Crystal record: Y10NiCd3 (P63/mmc)

The starting structure is Materials Project mp-1192560.

VASP relaxed the atoms and the lattice in PBE, with PBE PAW potentials (Ni_pv, Y_sv, Cd), a 520 eV cutoff, Gaussian smearing of 0.1 eV and 3×3×3 k-points along the computed cell's own vectors. The spins are collinear and spin–orbit coupling is left out, so no moment has an orbital part. An atom's moment is the part within a sphere round it, so the atoms' moments needn't add up to the cell's.

Computing times, on virtual CPUs of a shared server
Method | k-points | Work | Runs | Total CPU time
PBE (VASP) | 3×3×3 | 1 cell of 28 atoms, relaxed | 3 | 5.5 h
A total includes any relaxation, mostly from another method's geometry, and further runs for band edges, spin states, other properties or references, whose cells and meshes can differ.

The PBE formation energy is against the pure elements, each relaxed by the same method, and has no fitted corrections. In a test on known compounds, such values lay typically 0.05 eV per atom from measured enthalpies, and over 0.18 in one case of ten. It doesn't show whether the crystal is stable against other compounds.

The crystal is hexagonal, P63/mmc (No. 194), with a = 9.694 Å, c = 9.715 Å. These and the sites are of the conventional cell, and the computed one has 28 atoms.

Element | Site | Position | Spin moment in PBE (μB)
Ni | 2c | 1/3, 2/3, 1/4 | 0.00
Y | 2a | 0, 0, 0 | 0.00
Y | 6h | 0.5441, 0.0883, 1/4 | 0.00
Y | 12k | 0.2106, 0.4212, 0.0634 | 0.00
Cd | 6h | 0.2320, 0.1160, 1/4 | 0.00

Property | Method and value
Net spin moment of the 28-atom cell | PBE gives 0.00 μB
Formation energy | PBE gives −0.258 eV/atom
Volume | PBE gives 28.24 Å³ per atom

In PBE the state given has no atom with a moment of 0.1 μB or more, and no gap or one of under 0.1 eV. Its spins started with sizes of 1.5 μB on Ni. The crystal was first relaxed from a start with parallel spins, and one other pattern of signs was then tried at that geometry. That ended with much the same moments as the first. An order that wasn't tried may lie lower. The relaxation kept the symmetry of the atoms and their starting spins. Any distortions of under 0.02 Å were then averaged out.